Relaxed structures: ScTiO

In ScTiO, every Sc atom was replaced by Ga, Y, La or Er. Each began in the structure of ScTiO, and the atoms and the lattice relaxed within its symmetry.

ScTiO (P4/nmm), relaxed in PBEsol (VASP):
{"group": "P4/nmm", "origin": 2, "cell": {"a": 3.134, "c": 7.931}, "sites": [["O", "2c", 0.25, 0.25, 0.1304], ["Sc", "2c", 0.25, 0.25, 0.854], ["Ti", "2c", 0.25, 0.25, 0.4031]]}

ScTiO (P4/nmm), relaxed in rVV10 (our DFT code):
{"group": "P4/nmm", "origin": 2, "cell": {"a": 3.176, "c": 8.056}, "sites": [["O", "2c", 0.25, 0.25, 0.1277], ["Sc", "2c", 0.25, 0.25, 0.851], ["Ti", "2c", 0.25, 0.25, 0.4036]]}

ScTiO (P4/nmm), relaxed in LAK (VASP):
{"group": "P4/nmm", "origin": 2, "cell": {"a": 3.2, "c": 8.046}, "sites": [["O", "2c", 0.25, 0.25, 0.1256], ["Sc", "2c", 0.25, 0.25, 0.847], ["Ti", "2c", 0.25, 0.25, 0.4038]]}

ScTiO (P4/nmm), relaxed in OFR2 (VASP):
{"group": "P4/nmm", "origin": 2, "cell": {"a": 3.145, "c": 7.954}, "sites": [["O", "2c", 0.25, 0.25, 0.1278], ["Sc", "2c", 0.25, 0.25, 0.8517], ["Ti", "2c", 0.25, 0.25, 0.4031]]}

ScTiO (P4/nmm), relaxed in BLYP (SIESTA):
{"group": "P4/nmm", "origin": 2, "cell": {"a": 3.215, "c": 8.083}, "sites": [["O", "2c", 0.25, 0.25, 0.1293], ["Sc", "2c", 0.25, 0.25, 0.8507], ["Ti", "2c", 0.25, 0.25, 0.4064]]}

GaTiO (P4/nmm), relaxed in PBEsol (VASP):
{"group": "P4/nmm", "origin": 2, "cell": {"a": 3.624, "c": 6.219}, "sites": [["Ga", "2c", 0.25, 0.25, 0.7951], ["O", "2c", 0.25, 0.25, 0.0933], ["Ti", "2c", 0.25, 0.25, 0.3869]]}

GaTiO (P4/nmm), relaxed in rVV10 (our DFT code):
{"group": "P4/nmm", "origin": 2, "cell": {"a": 3.721, "c": 6.285}, "sites": [["Ga", "2c", 0.25, 0.25, 0.7933], ["O", "2c", 0.25, 0.25, 0.093], ["Ti", "2c", 0.25, 0.25, 0.3846]]}

GaTiO (P4/nmm), relaxed in OFR2 (VASP):
{"group": "P4/nmm", "origin": 2, "cell": {"a": 3.652, "c": 6.2}, "sites": [["Ga", "2c", 0.25, 0.25, 0.7926], ["O", "2c", 0.25, 0.25, 0.0908], ["Ti", "2c", 0.25, 0.25, 0.3839]]}

GaTiO (P4/nmm), relaxed in HSE06 (our DFT code):
{"group": "P4/nmm", "origin": 2, "cell": {"a": 3.694, "c": 6.19}, "sites": [["Ga", "2c", 0.25, 0.25, 0.7931], ["O", "2c", 0.25, 0.25, 0.0915], ["Ti", "2c", 0.25, 0.25, 0.3817]]}

YTiO (P4/nmm), relaxed in PBEsol (VASP):
{"group": "P4/nmm", "origin": 2, "cell": {"a": 3.383, "c": 7.839}, "sites": [["O", "2c", 0.25, 0.25, 0.1412], ["Ti", "2c", 0.25, 0.25, 0.4295], ["Y", "2c", 0.25, 0.25, 0.836]]}

YTiO (P4/nmm), relaxed in rVV10 (our DFT code):
{"group": "P4/nmm", "origin": 2, "cell": {"a": 3.436, "c": 7.983}, "sites": [["O", "2c", 0.25, 0.25, 0.1377], ["Ti", "2c", 0.25, 0.25, 0.4306], ["Y", "2c", 0.25, 0.25, 0.8331]]}

YTiO (P4/nmm), relaxed in OFR2 (VASP):
{"group": "P4/nmm", "origin": 2, "cell": {"a": 3.398, "c": 7.857}, "sites": [["O", "2c", 0.25, 0.25, 0.139], ["Ti", "2c", 0.25, 0.25, 0.4289], ["Y", "2c", 0.25, 0.25, 0.8343]]}

YTiO (P4/nmm), relaxed in HSE06 (our DFT code):
{"group": "P4/nmm", "origin": 2, "cell": {"a": 3.412, "c": 7.893}, "sites": [["O", "2c", 0.25, 0.25, 0.1372], ["Ti", "2c", 0.25, 0.25, 0.4295], ["Y", "2c", 0.25, 0.25, 0.8317]]}

LaTiO (P4/nmm), spin-polarized, relaxed in PBEsol (VASP):
{"group": "P4/nmm", "origin": 2, "cell": {"a": 3.586, "c": 8.056}, "sites": [["La", "2c", 0.25, 0.25, 0.8425], ["O", "2c", 0.25, 0.25, 0.1719], ["Ti", "2c", 0.25, 0.25, 0.4253]]}

LaTiO (P4/nmm), spin-polarized, relaxed in rVV10 (our DFT code):
{"group": "P4/nmm", "origin": 2, "cell": {"a": 3.65, "c": 8.207}, "sites": [["La", "2c", 0.25, 0.25, 0.8394], ["O", "2c", 0.25, 0.25, 0.1724], ["Ti", "2c", 0.25, 0.25, 0.4274]]}

LaTiO (P4/nmm), spin-polarized, relaxed in LAK (VASP):
{"group": "P4/nmm", "origin": 2, "cell": {"a": 3.676, "c": 8.296}, "sites": [["La", "2c", 0.25, 0.25, 0.8411], ["O", "2c", 0.25, 0.25, 0.1731], ["Ti", "2c", 0.25, 0.25, 0.4244]]}

LaTiO (P4/nmm), spin-polarized, relaxed in HSE06 (our DFT code):
{"group": "P4/nmm", "origin": 2, "cell": {"a": 3.627, "c": 8.147}, "sites": [["La", "2c", 0.25, 0.25, 0.8454], ["O", "2c", 0.25, 0.25, 0.175], ["Ti", "2c", 0.25, 0.25, 0.4215]]}

LaTiO (P4/nmm), spin-polarized, relaxed in BLYP (SIESTA) (doubtful):
{"group": "P4/nmm", "origin": 2, "cell": {"a": 3.684, "c": 8.308}, "sites": [["La", "2c", 0.25, 0.25, 0.8338], ["O", "2c", 0.25, 0.25, 0.1733], ["Ti", "2c", 0.25, 0.25, 0.431]]}

YTiO (P4/nmm), held on the lattice of ScTiO, relaxed in r2SCAN (our DFT code):
{"group": "P4/nmm", "origin": 2, "cell": {"a": 3.158, "c": 7.972}, "sites": [["O", "2c", 0.25, 0.25, 0.1359], ["Ti", "2c", 0.25, 0.25, 0.4168], ["Y", "2c", 0.25, 0.25, 0.8385]]}

YTiO (P4/nmm), held on the lattice of ScTiO, relaxed in PBEsol (VASP):
{"group": "P4/nmm", "origin": 2, "cell": {"a": 3.134, "c": 7.932}, "sites": [["O", "2c", 0.25, 0.25, 0.1387], ["Ti", "2c", 0.25, 0.25, 0.4152], ["Y", "2c", 0.25, 0.25, 0.8419]]}

YTiO (P4/nmm), held on the lattice of ScTiO, relaxed in rVV10 (our DFT code):
{"group": "P4/nmm", "origin": 2, "cell": {"a": 3.176, "c": 8.057}, "sites": [["O", "2c", 0.25, 0.25, 0.1343], ["Ti", "2c", 0.25, 0.25, 0.4173], ["Y", "2c", 0.25, 0.25, 0.8376]]}

YTiO (P4/nmm), held on the lattice of ScTiO, relaxed in OFR2 (VASP):
{"group": "P4/nmm", "origin": 2, "cell": {"a": 3.145, "c": 7.953}, "sites": [["O", "2c", 0.25, 0.25, 0.1366], ["Ti", "2c", 0.25, 0.25, 0.4151], ["Y", "2c", 0.25, 0.25, 0.8405]]}

YTiO (P4/nmm), held on the lattice of ScTiO, relaxed in HSE06 (our DFT code):
{"group": "P4/nmm", "origin": 2, "cell": {"a": 3.15, "c": 7.962}, "sites": [["O", "2c", 0.25, 0.25, 0.1368], ["Ti", "2c", 0.25, 0.25, 0.4145], ["Y", "2c", 0.25, 0.25, 0.84]]}
